Relaxed structures: Ti2In5

In Ti2In5, one In atom in 20 (site 2 of 2) was replaced by V, Ru or Pd. All runs used one cell of 28 atoms, in which the atoms and the lattice relaxed.

Ti2In5 (P4/mbm), relaxed in PBEsol:
{"group": "P4/mbm", "cell": {"a": 9.933, "c": 2.966}, "sites": [["In", "2c", 0, 0.5, 0.5], ["In", "8j", 0.0637, 0.2073, 0.5], ["Ti", "4g", 0.1789, 0.6789, 0]]}

V substituting for In (site 2 of 2) in Ti2In5 (P4/mbm), 1 in 20, spin-polarized, relaxed in PBEsol:
28
Lattice="0 0 5.9154 9.8447 0.0124 0 0.0124 9.9619 0" pbc="T T T"
Ti 3.096 1.797 0.038
Ti 8.132 3.177 0.032
Ti 1.77 6.78 0.005
Ti 6.69 8.184 0.004
In 4.942 0.019 1.479
In 7.976 0.618 1.479
V 0.687 2.143 1.479
In 5.56 2.911 1.479
In 2.85 4.312 1.479
In 0.048 4.902 1.479
In 6.982 5.616 1.479
In 4.278 7.078 1.479
In 9.219 7.83 1.479
In 1.911 9.439 1.479
Ti 3.096 1.797 2.92
Ti 8.132 3.177 2.926
Ti 1.77 6.78 2.953
Ti 6.69 8.184 2.953
In 4.894 0.015 4.437
In 7.795 0.637 4.437
In 0.627 2.079 4.437
In 5.564 2.912 4.437
In 2.926 4.376 4.437
In 9.847 5.002 4.437
In 6.948 5.607 4.437
In 4.305 7.07 4.437
In 9.217 7.902 4.437
In 2.037 9.335 4.437

Ru substituting for In (site 2 of 2) in Ti2In5 (P4/mbm), 1 in 20, relaxed in PBEsol:
28
Lattice="0 0 5.9155 9.758 0.0554 0 0.0556 9.9968 0" pbc="T T T"
Ti 8.051 3.234 0.011
Ti 1.774 6.808 0.015
Ti 6.664 8.255 0.012
Ti 2.959 1.848 0.062
In 4.89 0.074 1.479
In 8.117 0.674 1.479
Ru 0.929 2.101 1.479
In 5.53 2.925 1.479
In 2.916 4.398 1.479
In 0.133 4.783 1.479
In 6.96 5.655 1.479
In 4.277 7.164 1.479
In 9.148 7.811 1.479
In 1.852 9.472 1.479
Ti 2.959 1.848 2.896
Ti 8.051 3.234 2.946
Ti 1.774 6.808 2.942
Ti 6.664 8.255 2.946
In 4.824 0.066 4.437
In 7.693 0.666 4.437
In 0.57 2.08 4.437
In 5.508 2.947 4.437
In 2.941 4.444 4.437
In 9.778 5.069 4.437
In 6.876 5.656 4.437
In 4.29 7.146 4.437
In 9.162 7.967 4.437
In 2.048 9.346 4.437

Pd substituting for In (site 2 of 2) in Ti2In5 (P4/mbm), 1 in 20, relaxed in PBEsol:
28
Lattice="0 0 5.8951 9.8642 0.0418 0 0.0418 9.9329 0" pbc="T T T"
Ti 3.121 1.829 0.017
Ti 1.796 6.771 0.016
Ti 6.739 8.184 0.013
In 4.941 0.045 1.474
In 8.054 0.676 1.474
Pd 0.679 2.032 1.474
In 5.588 2.909 1.474
In 2.916 4.335 1.474
In 0.111 4.763 1.474
In 7.032 5.62 1.474
In 4.321 7.079 1.474
In 9.265 7.797 1.474
In 1.931 9.453 1.474
Ti 3.121 1.829 2.931
Ti 1.796 6.771 2.931
Ti 6.739 8.184 2.934
Ti 8.097 3.219 2.951
In 4.902 0.035 4.421
In 7.789 0.662 4.421
In 0.596 2.042 4.421
In 5.557 2.931 4.421
In 2.922 4.383 4.421
In 9.881 5.023 4.421
In 6.978 5.623 4.421
In 4.33 7.063 4.421
In 9.271 7.923 4.421
In 2.072 9.311 4.421
Ti 8.097 3.219 5.891
